Relaxed structures: SrZrNi4P4

Biaxial strain was applied to SrZrNi4P4 in the (100) plane. Positive strain is tensile. Indices refer to the conventional cell of the ordered crystal (C2/m). On the tetragonal axes of the simpler crystal in which Sr and Zr aren't told apart, (100) is of the type {001}. The atoms and the rest of the lattice relaxed, so that the only stress is the imposed one.

SrZrNi4P4 (C2/m), -0.5% biaxial strain in the (100) plane, relaxed in PBEsol:
{"group": "C2/m", "cell": {"a": 10.111, "b": 3.791, "c": 7.638, "beta": 111.99}, "sites": [["Ni", "4i", 0.249, 0, 0.8653], ["Ni", "4i", 0.2493, 0, 0.3808], ["P", "4i", 0.1178, 0.5, 0.3179], ["P", "4i", 0.1271, 0.5, 0.8066], ["Sr", "2a", 0, 0, 0], ["Zr", "2c", 0, 0, 0.5]]}

SrZrNi4P4 (C2/m), -1% biaxial strain in the (100) plane, relaxed in PBEsol:
{"group": "C2/m", "cell": {"a": 10.142, "b": 3.772, "c": 7.6, "beta": 111.81}, "sites": [["Ni", "4i", 0.2492, 0, 0.3806], ["Ni", "4i", 0.2493, 0, 0.8661], ["P", "4i", 0.1174, 0.5, 0.3177], ["P", "4i", 0.1266, 0.5, 0.8062], ["Sr", "2a", 0, 0, 0], ["Zr", "2c", 0, 0, 0.5]]}

SrZrNi4P4 (C2/m), -1.5% biaxial strain in the (100) plane, relaxed in PBEsol:
{"group": "C2/m", "cell": {"a": 10.173, "b": 3.753, "c": 7.562, "beta": 111.63}, "sites": [["Ni", "4i", 0.249, 0, 0.3804], ["Ni", "4i", 0.2496, 0, 0.8667], ["P", "4i", 0.117, 0.5, 0.3176], ["P", "4i", 0.1261, 0.5, 0.8058], ["Sr", "2a", 0, 0, 0], ["Zr", "2c", 0, 0, 0.5]]}

SrZrNi4P4 (C2/m), -1.5% biaxial strain in the (100) plane, other dimensions held, relaxed in PBEsol:
{"group": "C2/m", "cell": {"a": 10.06, "b": 3.753, "c": 7.562, "beta": 111.86}, "sites": [["Ni", "4i", 0.2492, 0, 0.3804], ["Ni", "4i", 0.2496, 0, 0.8668], ["P", "4i", 0.1171, 0.5, 0.3172], ["P", "4i", 0.1262, 0.5, 0.8062], ["Sr", "2a", 0, 0, 0], ["Zr", "2c", 0, 0, 0.5]]}
